Relaxed structures: MnPtSb

In MnPtSb, every Pt atom was replaced by Cu or Pd. Each began in the structure of MnPtSb, and the atoms and the lattice relaxed within its symmetry.

MnPtSb (F-43m), spin-polarized, relaxed in optB86b-vdW (VASP):
{"group": "F-43m", "cell": {"a": 6.189}, "sites": [["Mn", "4b", 0, 0, 0.5], ["Pt", "4d", 0.25, 0.25, 0.75], ["Sb", "4a", 0, 0, 0]]}

MnPtSb (F-43m), spin-polarized, relaxed in PBE (SIESTA):
{"group": "F-43m", "cell": {"a": 6.25}, "sites": [["Mn", "4b", 0, 0, 0.5], ["Pt", "4d", 0.25, 0.25, 0.75], ["Sb", "4a", 0, 0, 0]]}

MnCuSb (F-43m), spin-polarized, not the ground state, relaxed in PBEsol (our DFT code):
{"group": "F-43m", "cell": {"a": 5.974}, "sites": [["Cu", "4d", 0.25, 0.25, 0.75], ["Mn", "4b", 0, 0, 0.5], ["Sb", "4a", 0, 0, 0]]}

MnCuSb (F-43m), spin-polarized, not the ground state, relaxed in optB86b-vdW (VASP):
{"group": "F-43m", "cell": {"a": 6.032}, "sites": [["Cu", "4d", 0.25, 0.25, 0.75], ["Mn", "4b", 0, 0, 0.5], ["Sb", "4a", 0, 0, 0]]}

MnCuSb (F-43m), spin-polarized, not the ground state, relaxed in r2SCAN (our DFT code):
{"group": "F-43m", "cell": {"a": 6.091}, "sites": [["Cu", "4d", 0.25, 0.25, 0.75], ["Mn", "4b", 0, 0, 0.5], ["Sb", "4a", 0, 0, 0]]}

MnCuSb (F-43m), spin-polarized, not the ground state, relaxed in PBE (SIESTA):
{"group": "F-43m", "cell": {"a": 6.115}, "sites": [["Cu", "4d", 0.25, 0.25, 0.75], ["Mn", "4b", 0, 0, 0.5], ["Sb", "4a", 0, 0, 0]]}

MnPdSb (F-43m), spin-polarized, relaxed in optB86b-vdW (VASP):
{"group": "F-43m", "cell": {"a": 6.169}, "sites": [["Mn", "4b", 0, 0, 0.5], ["Pd", "4d", 0.25, 0.25, 0.75], ["Sb", "4a", 0, 0, 0]]}

MnPdSb (F-43m), spin-polarized, relaxed in PBE (SIESTA):
{"group": "F-43m", "cell": {"a": 6.248}, "sites": [["Mn", "4b", 0, 0, 0.5], ["Pd", "4d", 0.25, 0.25, 0.75], ["Sb", "4a", 0, 0, 0]]}

MnCuSb (F-43m), held on the lattice of MnPtSb, spin-polarized, relaxed in PBEsol (our DFT code):
{"group": "F-43m", "cell": {"a": 6.143}, "sites": [["Cu", "4d", 0.25, 0.25, 0.75], ["Mn", "4b", 0, 0, 0.5], ["Sb", "4a", 0, 0, 0]]}

MnCuSb (F-43m), held on the lattice of MnPtSb, spin-polarized, relaxed in optB86b-vdW (VASP):
{"group": "F-43m", "cell": {"a": 6.189}, "sites": [["Cu", "4d", 0.25, 0.25, 0.75], ["Mn", "4b", 0, 0, 0.5], ["Sb", "4a", 0, 0, 0]]}

MnCuSb (F-43m), held on the lattice of MnPtSb, spin-polarized, relaxed in r2SCAN (our DFT code):
{"group": "F-43m", "cell": {"a": 6.213}, "sites": [["Cu", "4d", 0.25, 0.25, 0.75], ["Mn", "4b", 0, 0, 0.5], ["Sb", "4a", 0, 0, 0]]}

MnCuSb (F-43m), held on the lattice of MnPtSb, spin-polarized, relaxed in PBE (SIESTA):
{"group": "F-43m", "cell": {"a": 6.251}, "sites": [["Cu", "4d", 0.25, 0.25, 0.75], ["Mn", "4b", 0, 0, 0.5], ["Sb", "4a", 0, 0, 0]]}
